Crystal record: Ca2HfSe4 (I4/mmm)

This crystal was derived from Ba2HfSe4 (I4/mmm) by replacing Ba by Ca.

How was it computed?
HSE06: hybrid DFT (VASP), gave the structure
r2SCAN: meta-GGA DFT (VASP), relaxed for itself
PET-MAD-S 1.6: machine-learned potential, relaxed for itself
SCAN+rVV10: meta-GGA DFT (VASP), at the HSE06 geometry

Computing times, on virtual CPUs of a shared Intel Xeon server
Method | k-points | One run
HSE06 (VASP) | 3×3×3 | 5.6 min on 8 CPUs
r2SCAN (VASP) | 7×7×7 | 3.1 min on 2 CPUs
SCAN+rVV10 (VASP) | 7×7×7 | 7.3 min on 1 CPU
HSEsol (VASP) | 3×3×3 | 7.7 min on 4 CPUs
PET-MAD-S 1.6 | n/a | under 1 s on 1 CPU
One run is the wall time to compute the 7-atom cell from scratch, at fixed geometry with those k-points, plus any analysis of its bands, orbitals and charges, which differs between methods. Semilocal runs correct the energies, forces and stresses of HSE06 (VASP) and HSEsol (VASP) for a coarse k-mesh, and a single run's time leaves them out.

A machine-learned potential finds that this structure, once disturbed, distorts and gains at least 159 meV per atom. SCAN+rVV10 is the meta-GGA SCAN with nonlocal correlation for dispersion forces. SCAN+rVV10 typically makes a semiconductor's gap 0.8 eV too narrow. The HSE06 k-mesh is coarse, which can put its gap about 0.05 eV off.

Where are the atoms?
The crystal is tetragonal (I4/mmm). Its primitive cell in POSCAR format:
Ca2HfSe4
1.0
0 -5.1065 0
-5.1065 0 0
2.5533 -2.5533 -7.4744
Se Ca Hf
4 2 1
Direct
0.5 0 0
0 0.5 0
0.1751 0.8249 0.6497
0.8249 0.1751 0.3503
0.3615 0.6385 0.2769
0.6385 0.3615 0.7231
0 0 0

What is known of its stability?
At 0 K, PET-MAD-S 1.6 finds it unstable, with imaginary vibration at the zone centre (down to 76i cm⁻¹).

What does the calculation predict?
Property | HSE06 | r2SCAN | PET-MAD-S 1.6 | SCAN+rVV10
Band gap (eV) | 0.53 | 0.22 | n/a | 0.18
Formation energy (eV/atom) | −1.627 | −1.695 | −1.687 | n/a
Volume per atom (Å³) | 27.84 | 27.90 | 27.74 | n/a

In HSE06 the conduction edge is mainly Hf d.